Relaxed structures: Ag2WO4

In Ag2WO4, one Ag atom in 16 (site 3 of 4) was replaced by Mg, Zn or Cd. All runs used one cell of 56 atoms, in which the atoms and the lattice relaxed.

Ag2WO4 (Pnnm), relaxed in r2SCAN (our DFT code):
{"group": "Pnnm", "cell": {"a": 6.174, "b": 10.134, "c": 12.107}, "sites": [["Ag", "2b", 0, 0, 0.5], ["Ag", "2d", 0, 0.5, 0.5], ["Ag", "4e", 0, 0, 0.2188], ["Ag", "8h", 0.0117, 0.7544, 0.3514], ["O", "4g", 0.1609, 0.584, 0], ["O", "4g", 0.2036, 0.1102, 0], ["O", "8h", 0.1653, 0.3464, 0.1105], ["O", "8h", 0.1823, 0.8253, 0.1134], ["O", "8h", 0.1855, 0.5772, 0.2366], ["W", "4f", 0, 0.5, 0.1444], ["W", "4g", 0.0143, 0.7739, 0]]}

Ag2WO4 (Pnnm), relaxed in PBEsol (our DFT code):
{"group": "Pnnm", "cell": {"a": 6.183, "b": 9.963, "c": 11.954}, "sites": [["Ag", "2b", 0, 0, 0.5], ["Ag", "2d", 0, 0.5, 0.5], ["Ag", "4e", 0, 0, 0.2332], ["Ag", "8h", 0.0175, 0.7527, 0.3635], ["O", "4g", 0.1614, 0.5829, 0], ["O", "4g", 0.1941, 0.1004, 0], ["O", "8h", 0.1597, 0.3406, 0.1116], ["O", "8h", 0.1882, 0.5752, 0.2395], ["O", "8h", 0.1927, 0.8267, 0.1153], ["W", "4f", 0, 0.5, 0.1448], ["W", "4g", 0.0205, 0.7792, 0]]}

Ag2WO4 (Pnnm), relaxed in AM05 (VASP):
{"group": "Pnnm", "cell": {"a": 6.169, "b": 10.022, "c": 12.12}, "sites": [["Ag", "2b", 0, 0, 0.5], ["Ag", "2d", 0, 0.5, 0.5], ["Ag", "4e", 0, 0, 0.2323], ["Ag", "8h", 0.0166, 0.753, 0.3639], ["O", "4g", 0.1604, 0.583, 0], ["O", "4g", 0.1966, 0.1018, 0], ["O", "8h", 0.1617, 0.3411, 0.1103], ["O", "8h", 0.1894, 0.5745, 0.2367], ["O", "8h", 0.1923, 0.8261, 0.114], ["W", "4f", 0, 0.5, 0.1426], ["W", "4g", 0.0191, 0.7778, 0]]}

Ag2WO4 (Pnnm), relaxed in r2SCAN+D3(BJ)-ATM (our DFT code):
{"group": "Pnnm", "cell": {"a": 6.188, "b": 10.097, "c": 11.928}, "sites": [["Ag", "2b", 0, 0, 0.5], ["Ag", "2d", 0, 0.5, 0.5], ["Ag", "4e", 0, 0, 0.2218], ["Ag", "8h", 0.0125, 0.7547, 0.3534], ["O", "4g", 0.1612, 0.5836, 0], ["O", "4g", 0.2005, 0.1078, 0], ["O", "8h", 0.1637, 0.3453, 0.1119], ["O", "8h", 0.1841, 0.8252, 0.115], ["O", "8h", 0.1852, 0.5771, 0.2395], ["W", "4f", 0, 0.5, 0.1457], ["W", "4g", 0.0153, 0.775, 0]]}

Ag2WO4 (Pnnm), relaxed in HSE06 (our DFT code) (doubtful: it relaxed to a cell whose proportions differ from the given one's by over 8%):
{"group": "Pnnm", "cell": {"a": 5.938, "b": 10.519, "c": 12.848}, "sites": [["Ag", "2b", 0, 0, 0.5], ["Ag", "2d", 0, 0.5, 0.5], ["Ag", "4e", 0, 0, 0.1919], ["Ag", "8h", 0.0046, 0.7508, 0.3324], ["O", "4g", 0.1563, 0.5865, 0], ["O", "4g", 0.24, 0.1353, 0], ["O", "8h", 0.1622, 0.8199, 0.1066], ["O", "8h", 0.1816, 0.3577, 0.1053], ["O", "8h", 0.1907, 0.5766, 0.2237], ["W", "4f", 0, 0.5, 0.1382], ["W", "4g", 0.0017, 0.2385, 0]]}

Mg substituting for Ag (site 3 of 4) in Ag2WO4 (Pnnm), 1 in 16, relaxed in r2SCAN (our DFT code):
56
Lattice="6.2185 0.0204 0 0.033 10.1108 0 0 0 11.8527" pbc="T T T"
Ag 0 0 0.008
O 4.185 1.534 1.303
O 2.067 8.597 1.303
O 2.195 3.406 1.431
O 4.057 6.725 1.431
W 3.109 0.01 1.721
Ag 0.038 2.505 1.752
Ag 6.214 7.627 1.752
Mg 3.126 5.066 2.111
O 1.976 0.825 2.827
O 4.276 9.306 2.827
O 4.901 4.498 3.01
O 1.351 5.633 3.01
Ag 0 0 3.211
W 0.017 5.055 4.085
Ag 3.006 2.61 4.258
Ag 3.245 7.521 4.258
O 0.94 3.43 4.439
O 5.311 6.701 4.439
O 5.033 1.769 4.496
O 1.219 8.362 4.496
O 5.243 4.25 5.808
O 1.009 5.881 5.808
Ag 3.109 0.01 5.854
O 1.214 1.079 5.853
W 6.1 2.286 5.851
Ag 3.126 5.066 5.915
W 0.152 7.846 5.851
O 5.037 9.052 5.853
O 1.011 3.483 7.149
O 5.241 6.648 7.149
O 5.076 1.79 7.244
O 1.176 8.341 7.244
Ag 3.031 2.592 7.53
Ag 3.22 7.539 7.53
W 0.017 5.055 7.566
Ag 0 0 8.497
O 5.094 4.306 8.698
O 1.158 5.825 8.698
O 1.972 0.803 8.978
O 4.28 9.328 8.978
Ag 3.126 5.066 9.101
Ag 6.203 2.462 10.037
Ag 0.048 7.669 10.037
W 3.109 0.01 10.091
O 4.161 1.562 10.49
O 2.008 3.324 10.525
O 4.243 6.808 10.525
O 2.091 8.569 10.49
Ag 0.017 5.055 11.711
O 2.14 0.898 11.839
W 3.099 2.757 11.826
O 4.43 3.96 11.838
O 1.821 6.171 11.838
W 3.152 7.374 11.826
O 4.111 9.233 11.839

Mg substituting for Ag (site 3 of 4) in Ag2WO4 (Pnnm), 1 in 16, relaxed in PBEsol (our DFT code):
56
Lattice="6.1973 0.0022 0 0.0038 9.9737 0 0 0 11.7757" pbc="T T T"
O 4.328 4.001 0.026
O 1.873 5.975 0.026
O 4.139 1.557 1.291
O 2.062 8.419 1.291
O 2.084 3.329 1.421
O 4.118 6.647 1.421
Ag 6.19 2.47 1.619
Ag 0.011 7.506 1.619
W 3.099 0.001 1.705
Mg 3.101 4.988 2.077
O 1.947 0.788 2.82
O 4.254 9.188 2.82
O 4.865 4.409 2.99
O 1.336 5.566 2.99
Ag 0 0 3.094
W 0.002 4.987 4.065
Ag 2.979 2.563 4.298
Ag 3.222 7.412 4.298
O 0.939 3.363 4.429
O 5.262 6.613 4.429
O 4.979 1.722 4.451
O 1.222 8.254 4.451
Ag 3.099 0.001 5.812
O 1.191 0.999 5.813
W 6.061 2.201 5.818
O 5.214 4.173 5.784
O 0.987 5.803 5.784
W 0.14 7.775 5.818
O 5.01 8.977 5.813
Ag 3.101 4.988 5.885
O 0.985 3.396 7.125
O 5.216 6.58 7.125
O 5.021 1.724 7.215
O 1.18 8.252 7.215
Ag 3.002 2.529 7.388
Ag 3.199 7.447 7.388
W 0.002 4.987 7.524
Ag 0 0 8.577
O 5.044 4.238 8.67
O 1.158 5.738 8.67
O 1.945 0.766 8.897
Ag 3.101 4.988 8.91
O 4.256 9.209 8.897
W 3.099 0.001 10.022
Ag 6.135 2.438 10.102
Ag 0.066 7.538 10.102
O 4.115 1.59 10.407
O 1.931 3.276 10.424
O 4.27 6.7 10.424
O 2.086 8.386 10.407
W 3.036 2.745 11.737
Ag 0.002 4.987 11.708
W 3.166 7.231 11.737
Ag 0 0 11.765
O 2.122 0.856 11.751
O 4.079 9.12 11.751

Mg substituting for Ag (site 3 of 4) in Ag2WO4 (Pnnm), 1 in 16, relaxed in AM05 (VASP):
56
Lattice="6.1876 0.0052 0 0.0084 10.0208 0 0 0 11.9457" pbc="T T T"
O 4.353 4.002 0.009
O 1.843 6.024 0.009
O 4.148 1.562 1.297
O 2.048 8.464 1.297
O 2.102 3.362 1.433
O 4.094 6.664 1.433
Ag 0.021 2.461 1.624
Ag 6.175 7.565 1.624
W 3.094 0.003 1.705
Mg 3.098 5.013 2.134
O 1.936 0.788 2.826
O 4.26 9.238 2.826
Ag 0 0 3.148
O 4.852 4.447 3.062
O 1.344 5.579 3.062
W 0.004 5.01 4.146
Ag 2.976 2.571 4.379
Ag 3.22 7.455 4.379
O 4.969 1.736 4.529
O 0.945 3.379 4.509
O 5.251 6.647 4.509
O 1.227 8.29 4.529
Ag 3.094 0.003 5.897
O 1.2 1.012 5.894
W 6.057 2.225 5.899
O 5.211 4.195 5.863
O 0.985 5.831 5.863
W 0.14 7.801 5.899
O 4.996 9.014 5.894
Ag 3.098 5.013 5.973
O 0.994 3.413 7.207
O 5.202 6.613 7.207
O 5.012 1.739 7.3
O 1.184 8.287 7.3
Ag 3.004 2.548 7.477
Ag 3.192 7.478 7.477
W 0.004 5.01 7.603
Ag 0 0 8.684
O 5.03 4.272 8.756
O 1.166 5.754 8.756
Ag 3.098 5.013 9.025
O 1.934 0.763 9.065
O 4.262 9.263 9.065
W 3.094 0.003 10.197
Ag 6.141 2.436 10.262
Ag 0.055 7.59 10.262
O 4.126 1.591 10.58
O 1.934 3.283 10.6
O 4.262 6.743 10.6
O 2.07 8.435 10.58
Ag 0 0 11.943
O 2.127 0.867 11.927
W 3.049 2.752 11.914
Ag 0.004 5.01 11.872
W 3.147 7.274 11.914
O 4.069 9.159 11.927

Mg substituting for Ag (site 3 of 4) in Ag2WO4 (Pnnm), 1 in 16, relaxed in r2SCAN+D3(BJ)-ATM (our DFT code):
56
Lattice="6.2222 0.0134 0 0.0217 10.0889 0 0 0 11.6833" pbc="T T T"
Ag 0 0 0.006
O 4.377 3.994 0.019
O 1.867 6.108 0.019
O 4.173 1.541 1.297
O 2.071 8.562 1.297
O 2.154 3.367 1.426
O 4.09 6.735 1.426
W 3.111 0.007 1.714
Ag 0.012 2.505 1.715
Ag 6.232 7.598 1.715
Mg 3.122 5.051 2.014
O 1.977 0.815 2.82
O 4.267 9.287 2.82
O 4.894 4.482 2.943
O 1.35 5.621 2.943
Ag 0 0 3.149
W 0.011 5.044 4.012
Ag 3.008 2.626 4.189
Ag 3.236 7.477 4.189
O 5.025 1.761 4.416
O 0.933 3.418 4.366
O 5.311 6.684 4.366
O 1.219 8.342 4.416
O 5.239 4.237 5.73
O 1.004 5.865 5.73
Ag 3.111 0.007 5.755
O 1.202 1.062 5.772
W 6.099 2.267 5.77
Ag 3.122 5.051 5.831
W 0.145 7.835 5.77
O 5.042 9.04 5.772
O 1.002 3.468 7.067
O 5.242 6.634 7.067
O 5.07 1.782 7.163
O 1.174 8.321 7.163
Ag 3.027 2.582 7.404
Ag 3.217 7.52 7.404
W 0.011 5.044 7.478
Ag 0 0 8.403
O 5.092 4.29 8.612
O 1.152 5.813 8.612
O 1.973 0.794 8.819
O 4.271 9.308 8.819
Ag 3.122 5.051 8.948
W 3.111 0.007 9.932
Ag 6.19 2.451 9.912
Ag 0.054 7.652 9.912
O 4.147 1.575 10.324
O 2.097 8.527 10.324
O 1.985 3.31 10.353
O 4.259 6.792 10.353
Ag 0.011 5.044 11.552
O 2.133 0.881 11.666
W 3.079 2.751 11.653
W 3.165 7.351 11.653
O 4.111 9.221 11.666

Mg substituting for Ag (site 3 of 4) in Ag2WO4 (Pnnm), 1 in 16, relaxed in HSE06 (our DFT code) (doubtful: it relaxed to a cell whose proportions differ from the given one's by over 8%):
56
Lattice="6.0773 0.1121 0 0.1804 10.35 0 0 0 12.5798" pbc="T T T"
O 2.17 1.043 0.012
W 3.236 2.789 0.007
W 3.022 7.673 0.007
O 4.088 9.419 0.012
O 4.214 1.49 1.342
O 2.043 8.972 1.342
O 2.458 3.62 1.428
O 3.799 6.843 1.428
W 3.039 0.056 1.743
Ag 0.181 2.495 1.959
Ag 6.076 7.967 1.959
Mg 3.129 5.231 2.368
O 1.935 0.922 2.837
O 4.323 9.54 2.837
O 4.86 4.725 3.295
O 1.398 5.737 3.295
Ag 0 0 3.648
Ag 2.986 2.602 4.367
W 0.09 5.175 4.388
Ag 3.272 7.86 4.367
O 5.016 1.934 4.844
O 1.004 3.565 4.751
O 5.254 6.897 4.751
O 1.242 8.528 4.844
O 5.185 4.44 6.126
O 1.073 6.022 6.126
O 1.307 1.249 6.204
W 6.034 2.514 6.198
Ag 3.129 5.231 6.203
W 0.224 7.948 6.198
O 4.951 9.213 6.204
Ag 3.039 0.056 6.26
O 1.092 3.634 7.471
O 5.165 6.828 7.471
O 5.046 1.972 7.581
O 1.212 8.49 7.581
W 0.09 5.175 7.925
Ag 3.014 2.679 8.251
Ag 3.243 7.783 8.251
Ag 0 0 8.811
O 5.019 4.526 9.026
O 1.239 5.936 9.026
O 1.942 0.913 9.69
O 4.316 9.549 9.69
Ag 3.129 5.231 10.009
Ag 0.116 2.51 10.504
Ag 6.142 7.952 10.504
W 3.039 0.056 10.794
O 4.201 1.481 11.222
O 2.056 8.982 11.222
O 2.214 3.441 11.285
O 4.044 7.021 11.285
Ag 0.09 5.175 12.412
Ag 0 0 12.515
O 4.747 3.747 12.484
O 1.511 6.715 12.484

Zn substituting for Ag (site 3 of 4) in Ag2WO4 (Pnnm), 1 in 16, relaxed in r2SCAN (our DFT code):
56
Lattice="6.2225 0.0412 0 0.0665 10.0793 0 0 0 11.9033" pbc="T T T"
Ag 0 0 0.015
O 4.217 1.525 1.31
O 2.072 8.596 1.31
O 2.312 3.491 1.451
O 3.977 6.629 1.451
W 3.111 0.021 1.72
Ag 0.098 2.52 1.763
Ag 6.191 7.601 1.763
Zn 3.145 5.06 2.355
O 1.982 0.854 2.822
O 4.307 9.267 2.822
O 4.941 4.472 3.035
O 1.348 5.649 3.035
Ag 0 0 3.201
W 0.033 5.04 4.126
Ag 3.043 2.635 4.234
Ag 3.246 7.486 4.234
O 5.065 1.782 4.509
O 0.973 3.424 4.463
O 5.316 6.696 4.463
O 1.224 8.338 4.509
O 5.265 4.254 5.828
O 1.024 5.867 5.828
Ag 3.111 0.021 5.859
O 1.234 1.068 5.871
W 6.124 2.292 5.871
Ag 3.145 5.06 5.934
W 0.165 7.828 5.871
O 5.055 9.052 5.871
O 1.03 3.472 7.169
O 5.259 6.649 7.169
O 5.097 1.795 7.259
O 1.192 8.326 7.259
Ag 3.052 2.587 7.571
W 0.033 5.04 7.597
Ag 3.237 7.534 7.571
Ag 0 0 8.537
O 5.112 4.308 8.719
O 1.177 5.812 8.719
O 1.98 0.833 9.023
O 4.309 9.288 9.023
Ag 3.145 5.06 9.163
W 3.111 0.021 10.134
Ag 0.03 2.425 10.085
Ag 6.259 7.696 10.085
O 4.196 1.534 10.543
O 2.093 8.587 10.543
O 2.061 3.338 10.596
O 4.228 6.783 10.596
Ag 0.033 5.04 11.749
O 4.555 3.877 11.793
O 1.734 6.244 11.793
O 2.163 0.934 11.898
W 3.162 2.77 11.889
W 3.127 7.351 11.889
O 4.126 9.186 11.898

Zn substituting for Ag (site 3 of 4) in Ag2WO4 (Pnnm), 1 in 16, relaxed in PBEsol (our DFT code):
56
Lattice="6.2076 0.0033 0 0.006 9.9183 0 0 0 11.8289" pbc="T T T"
Ag 0 0 0.023
O 4.166 1.546 1.295
O 2.047 8.375 1.295
O 2.203 3.426 1.452
O 4.011 6.495 1.452
Ag 0.055 2.494 1.624
Ag 6.159 7.428 1.624
W 3.104 0.002 1.699
Zn 3.107 4.961 2.406
O 1.952 0.803 2.812
O 4.262 9.119 2.812
O 4.893 4.348 3.021
O 1.32 5.573 3.021
Ag 0 0 3.072
W 0.003 4.959 4.112
Ag 3.002 2.565 4.284
Ag 3.211 7.357 4.284
O 5.002 1.708 4.463
O 0.958 3.345 4.451
O 5.256 6.576 4.451
O 1.212 8.213 4.463
Ag 3.104 0.002 5.818
O 1.202 0.98 5.829
W 6.077 2.177 5.838
O 5.227 4.145 5.804
O 0.986 5.776 5.804
W 0.136 7.745 5.838
O 5.012 8.941 5.829
Ag 3.107 4.961 5.911
O 0.989 3.373 7.144
O 5.225 6.549 7.144
O 5.03 1.701 7.227
O 1.183 8.221 7.227
Ag 3.008 2.501 7.428
Ag 3.206 7.42 7.428
W 0.003 4.959 7.556
Ag 0 0 8.609
O 5.047 4.217 8.688
O 1.167 5.705 8.688
O 1.955 0.781 8.943
O 4.259 9.141 8.943
Ag 3.107 4.961 8.968
W 3.104 0.002 10.067
Ag 6.183 2.393 10.179
Ag 0.03 7.529 10.179
O 4.148 1.557 10.463
O 1.959 3.261 10.501
O 4.254 6.661 10.501
O 2.066 8.365 10.463
O 4.429 3.924 11.715
Ag 0.003 4.959 11.704
O 1.784 5.998 11.715
O 2.143 0.877 11.814
W 3.087 2.754 11.807
W 3.127 7.168 11.807
O 4.071 9.045 11.814

Zn substituting for Ag (site 3 of 4) in Ag2WO4 (Pnnm), 1 in 16, relaxed in AM05 (VASP):
56
Lattice="6.1972 0.0081 0 0.0134 9.9781 0 0 0 12.004" pbc="T T T"
Ag 0 0 0.049
O 4.172 1.554 1.301
O 2.039 8.432 1.301
O 2.214 3.454 1.459
O 3.997 6.532 1.459
Ag 0.076 2.494 1.637
Ag 6.135 7.492 1.637
W 3.099 0.004 1.7
Zn 3.105 4.993 2.426
O 1.941 0.802 2.82
O 4.27 9.185 2.82
Ag 0 0 3.128
O 4.882 4.395 3.095
O 1.329 5.591 3.095
W 0.007 4.989 4.195
Ag 2.999 2.577 4.367
Ag 3.211 7.409 4.367
O 4.993 1.731 4.542
O 0.965 3.367 4.533
O 5.245 6.619 4.533
O 1.217 8.256 4.542
Ag 3.099 0.004 5.906
O 1.21 0.997 5.912
W 6.074 2.208 5.92
O 5.226 4.175 5.887
O 0.985 5.811 5.887
W 0.137 7.778 5.92
O 5 8.989 5.912
Ag 3.105 4.993 6.004
O 0.998 3.394 7.229
O 5.212 6.592 7.229
O 5.021 1.721 7.312
O 1.189 8.265 7.312
Ag 3.009 2.525 7.519
Ag 3.202 7.461 7.519
W 0.007 4.989 7.635
Ag 0 0 8.711
O 5.033 4.263 8.776
O 1.178 5.723 8.776
O 1.942 0.776 9.117
Ag 3.105 4.993 9.087
O 4.268 9.21 9.117
W 3.099 0.004 10.248
Ag 6.19 2.376 10.36
Ag 0.021 7.61 10.36
O 4.155 1.562 10.64
O 2.055 8.424 10.64
O 1.957 3.268 10.681
O 4.253 6.718 10.681
O 4.443 3.935 11.881
Ag 0.007 4.989 11.861
O 1.767 6.052 11.881
O 2.147 0.885 11.994
W 3.096 2.761 11.987
W 3.115 7.225 11.987
O 4.064 9.101 11.994

Zn substituting for Ag (site 3 of 4) in Ag2WO4 (Pnnm), 1 in 16, relaxed in r2SCAN+D3(BJ)-ATM (our DFT code):
56
Lattice="6.228 0.0296 0 0.0481 10.0438 0 0 0 11.7587" pbc="T T T"
Ag 0 0 0.008
O 4.21 1.526 1.303
O 2.066 8.547 1.303
O 2.287 3.464 1.449
O 3.989 6.609 1.449
W 3.114 0.015 1.711
Ag 0.084 2.517 1.723
Ag 6.192 7.556 1.723
Zn 3.138 5.037 2.334
O 1.984 0.844 2.814
O 4.292 9.229 2.814
O 4.938 4.436 2.979
O 1.338 5.638 2.979
Ag 0 0 3.139
W 0.024 5.022 4.067
Ag 3.043 2.631 4.185
Ag 3.233 7.442 4.185
O 5.061 1.764 4.44
O 0.968 3.409 4.402
O 5.308 6.665 4.402
O 1.215 8.309 4.44
Ag 3.114 0.015 5.783
O 1.224 1.048 5.802
W 6.124 2.264 5.802
O 5.261 4.227 5.762
O 1.015 5.846 5.762
W 0.152 7.809 5.802
O 5.052 9.025 5.802
Ag 3.138 5.037 5.865
O 1.021 3.453 7.1
O 5.255 6.621 7.1
O 5.092 1.774 7.189
O 1.184 8.299 7.189
Ag 3.048 2.571 7.466
W 0.024 5.022 7.521
Ag 3.228 7.503 7.466
Ag 0 0 8.463
O 5.108 4.279 8.643
O 1.168 5.795 8.643
O 1.982 0.823 8.884
O 4.294 9.25 8.884
Ag 3.138 5.037 9.025
W 3.114 0.015 9.996
Ag 0.017 2.419 9.981
Ag 6.259 7.654 9.981
O 4.187 1.538 10.399
O 2.042 3.319 10.448
O 4.234 6.754 10.448
O 2.089 8.535 10.399
Ag 0.024 5.022 11.612
O 2.159 0.918 11.75
W 3.148 2.762 11.741
O 4.523 3.89 11.652
O 1.753 6.184 11.652
W 3.128 7.311 11.741
O 4.117 9.155 11.75

Zn substituting for Ag (site 3 of 4) in Ag2WO4 (Pnnm), 1 in 16, relaxed in HSE06 (our DFT code):
56
Lattice="6.0839 0.1215 0 0.1932 10.3552 0 0 0 12.5441" pbc="T T T"
O 2.186 1.059 0.017
W 3.272 2.791 0.013
W 3.005 7.685 0.013
O 4.092 9.417 0.017
O 4.234 1.481 1.346
O 2.043 8.996 1.346
O 2.508 3.639 1.438
O 3.769 6.838 1.438
W 3.042 0.061 1.746
Ag 0.188 2.518 1.98
Ag 6.09 7.959 1.98
Zn 3.139 5.238 2.398
O 1.944 0.938 2.837
O 4.333 9.539 2.837
O 4.88 4.725 3.277
O 1.397 5.752 3.277
Ag 0 0 3.621
Ag 3.016 2.654 4.318
Ag 3.261 7.822 4.318
W 0.097 5.178 4.38
O 1.018 3.572 4.736
O 5.259 6.905 4.736
O 5.035 1.949 4.821
O 1.242 8.527 4.821
O 5.2 4.452 6.106
O 1.077 6.025 6.106
Ag 3.042 0.061 6.205
O 1.317 1.251 6.18
W 6.053 2.524 6.177
Ag 3.139 5.238 6.182
W 0.224 7.952 6.177
O 4.96 9.225 6.18
O 1.102 3.638 7.451
O 5.176 6.838 7.451
O 5.066 1.981 7.56
O 1.211 8.496 7.56
W 0.097 5.178 7.905
Ag 3.031 2.689 8.211
Ag 3.246 7.788 8.211
Ag 0 0 8.79
O 5.035 4.533 9.005
O 1.242 5.943 9.005
O 1.948 0.925 9.661
O 4.329 9.551 9.661
Ag 3.139 5.238 9.971
Ag 0.137 2.516 10.472
Ag 6.14 7.961 10.472
W 3.042 0.061 10.763
O 4.221 1.471 11.192
O 2.056 9.006 11.192
O 2.252 3.452 11.26
O 4.025 7.025 11.26
O 4.803 3.716 12.437
Ag 0.097 5.178 12.399
O 1.474 6.761 12.437
Ag 0 0 12.502

Cd substituting for Ag (site 3 of 4) in Ag2WO4 (Pnnm), 1 in 16, relaxed in r2SCAN (our DFT code):
56
Lattice="6.2552 0.0078 0 0.0125 10.0843 0 0 0 11.9316" pbc="T T T"
O 4.168 1.55 1.287
O 2.071 3.331 1.349
O 4.196 6.761 1.349
O 2.1 8.542 1.287
W 3.128 0.004 1.705
Ag 6.23 2.473 1.681
Ag 0.038 7.619 1.681
Cd 3.134 5.046 2.33
O 1.985 0.794 2.819
O 4.283 9.298 2.819
O 5.052 4.326 3.061
O 1.216 5.767 3.061
Ag 0 0 3.214
W 0.006 5.042 4.181
Ag 3.052 2.566 4.284
Ag 3.215 7.526 4.284
O 5.116 1.766 4.536
O 1.016 3.472 4.536
O 5.252 6.62 4.536
O 1.152 8.326 4.536
Ag 3.128 0.004 5.926
O 1.257 1.089 5.904
W 6.163 2.269 5.91
O 5.278 4.206 5.89
O 0.99 5.887 5.89
W 0.105 7.823 5.91
O 5.011 9.003 5.904
Ag 3.134 5.046 5.967
O 1.019 3.479 7.231
O 5.249 6.613 7.231
O 5.124 1.753 7.28
O 1.144 8.339 7.28
Ag 3.06 2.565 7.605
W 0.006 5.042 7.645
Ag 3.208 7.527 7.605
Ag 0 0 8.602
O 5.112 4.28 8.767
O 1.156 5.813 8.767
O 1.982 0.782 9.023
O 4.285 9.31 9.023
Ag 3.134 5.046 9.151
W 3.128 0.004 10.142
Ag 6.218 2.457 10.144
Ag 0.05 7.635 10.144
O 4.162 1.565 10.539
O 2.014 3.303 10.529
O 4.254 6.789 10.529
O 2.106 8.527 10.539
Ag 0.006 5.042 11.81
Ag 0 0 11.897
O 2.149 0.871 11.884
W 3.077 2.751 11.861
O 4.417 3.943 11.889
O 1.851 6.149 11.889
W 3.191 7.341 11.861
O 4.119 9.221 11.884

Cd substituting for Ag (site 3 of 4) in Ag2WO4 (Pnnm), 1 in 16, relaxed in PBEsol (our DFT code):
56
Lattice="6.2359 -0.0057 0 -0.0091 9.9248 0 0 0 11.8814" pbc="T T T"
O 4.133 1.569 1.28
O 2.093 8.35 1.28
O 2.013 3.296 1.352
O 4.214 6.623 1.352
Ag 6.188 2.438 1.557
Ag 0.039 7.481 1.557
W 3.118 -0.003 1.688
Cd 3.113 4.96 2.412
O 1.956 0.761 2.812
O 4.27 9.158 2.812
O 5.028 4.224 3.048
O 1.199 5.695 3.048
Ag 0 0 3.079
W -0.005 4.962 4.175
Ag 3.029 2.524 4.349
Ag 3.198 7.395 4.349
O 5.056 1.714 4.506
O 1.011 3.388 4.527
O 5.216 6.531 4.527
O 1.17 8.205 4.506
Ag 3.118 -0.003 5.889
O 1.229 0.997 5.873
W 6.123 2.178 5.889
O 5.253 4.124 5.874
O 0.974 5.795 5.874
W 0.104 7.741 5.889
O 4.998 8.922 5.873
Ag 3.113 4.96 5.96
O 0.995 3.381 7.211
O 5.231 6.538 7.211
O 5.068 1.686 7.264
O 1.159 8.233 7.264
Ag 3.029 2.495 7.488
Ag 3.198 7.424 7.488
W -0.005 4.962 7.614
Ag 0 0 8.689
O 5.063 4.21 8.744
O 1.164 5.709 8.744
O 1.958 0.754 8.971
Ag 3.113 4.96 9
O 4.269 9.165 8.971
W 3.118 -0.003 10.1
Ag 6.17 2.422 10.22
Ag 0.057 7.497 10.22
O 4.131 1.58 10.488
O 1.95 3.254 10.468
O 4.277 6.665 10.468
O 2.096 8.339 10.488
Ag 0 0 11.842
O 2.139 0.842 11.831
W 3.035 2.745 11.809
O 4.361 3.956 11.825
Ag -0.005 4.962 11.782
O 1.866 5.963 11.825
W 3.192 7.174 11.809
O 4.088 9.077 11.831

Cd substituting for Ag (site 3 of 4) in Ag2WO4 (Pnnm), 1 in 16, relaxed in AM05 (VASP):
56
Lattice="6.2238 -0.0027 0 -0.0043 9.9837 0 0 0 12.0698" pbc="T T T"
O 4.136 1.578 1.28
O 2.083 8.403 1.28
O 2.009 3.313 1.351
O 4.21 6.668 1.351
Ag 6.188 2.435 1.561
Ag 0.032 7.546 1.561
W 3.112 -0.001 1.684
Cd 3.11 4.991 2.407
O 1.943 0.753 2.815
O 4.277 9.228 2.815
Ag 0 0 3.134
O 5.008 4.269 3.14
O 1.211 5.712 3.14
W -0.002 4.992 4.271
Ag 3.029 2.55 4.454
Ag 3.19 7.431 4.454
O 5.044 1.733 4.602
O 1.016 3.409 4.623
O 5.203 6.572 4.623
O 1.176 8.248 4.602
Ag 3.112 -0.001 5.981
O 1.238 1.014 5.968
W 6.118 2.208 5.984
O 5.249 4.152 5.971
O 0.97 5.829 5.971
W 0.102 7.773 5.984
O 4.981 8.967 5.968
Ag 3.11 4.991 6.077
O 1.005 3.403 7.311
O 5.215 6.578 7.311
O 5.061 1.706 7.365
O 1.159 8.275 7.365
Ag 3.029 2.512 7.594
Ag 3.19 7.469 7.594
W -0.002 4.992 7.708
Ag 0 0 8.816
O 5.048 4.251 8.848
O 1.171 5.73 8.848
Ag 3.11 4.991 9.131
O 1.946 0.749 9.151
O 4.273 9.232 9.151
W 3.112 -0.001 10.288
Ag 6.167 2.424 10.391
Ag 0.052 7.557 10.391
O 4.136 1.586 10.672
O 1.949 3.264 10.65
O 4.271 6.717 10.65
O 2.083 8.395 10.672
Ag 0 0 12.024
O 2.141 0.849 12.018
W 3.04 2.75 11.994
O 4.369 3.969 12.007
Ag -0.002 4.992 11.959
O 1.851 6.012 12.007
W 3.18 7.231 11.994
O 4.079 9.132 12.018

Cd substituting for Ag (site 3 of 4) in Ag2WO4 (Pnnm), 1 in 16, relaxed in r2SCAN+D3(BJ)-ATM (our DFT code):
56
Lattice="6.2601 0.004 0 0.0064 10.0556 0 0 0 11.7813" pbc="T T T"
O 4.165 1.552 1.283
O 2.06 3.313 1.345
O 4.207 6.746 1.345
O 2.102 8.508 1.283
Ag 6.228 2.463 1.643
Ag 0.038 7.597 1.643
W 3.13 0.002 1.697
Cd 3.133 5.03 2.315
O 1.987 0.79 2.811
O 4.279 9.269 2.811
O 5.057 4.302 3
O 1.21 5.758 3
Ag 0 0 3.153
W 0.003 5.028 4.118
Ag 3.056 2.566 4.233
Ag 3.211 7.494 4.233
O 5.116 1.759 4.463
O 1.015 3.459 4.47
O 5.252 6.601 4.47
O 1.151 8.301 4.463
Ag 3.13 0.002 5.849
O 1.249 1.07 5.83
W 6.166 2.252 5.837
O 5.279 4.191 5.819
O 0.988 5.869 5.819
W 0.1 7.808 5.837
O 5.018 8.989 5.83
Ag 3.133 5.03 5.891
O 5.123 1.743 7.206
O 1.014 3.463 7.156
O 5.253 6.597 7.156
O 1.144 8.317 7.206
Ag 3.06 2.557 7.5
Ag 3.206 7.502 7.5
W 0.003 5.028 7.566
Ag 0 0 8.517
O 5.113 4.261 8.687
O 1.153 5.798 8.687
O 1.985 0.779 8.88
O 4.282 9.28 8.88
Ag 3.133 5.03 9.02
W 3.13 0.002 9.998
Ag 6.218 2.447 10.031
Ag 0.049 7.613 10.031
O 4.159 1.569 10.391
O 2.006 3.292 10.377
O 4.26 6.768 10.377
O 2.108 8.491 10.391
Ag 0 0 11.747
O 2.148 0.862 11.732
W 3.073 2.748 11.709
O 4.402 3.95 11.742
Ag 0.003 5.028 11.663
O 1.865 6.11 11.742
W 3.194 7.312 11.709
O 4.119 9.197 11.732
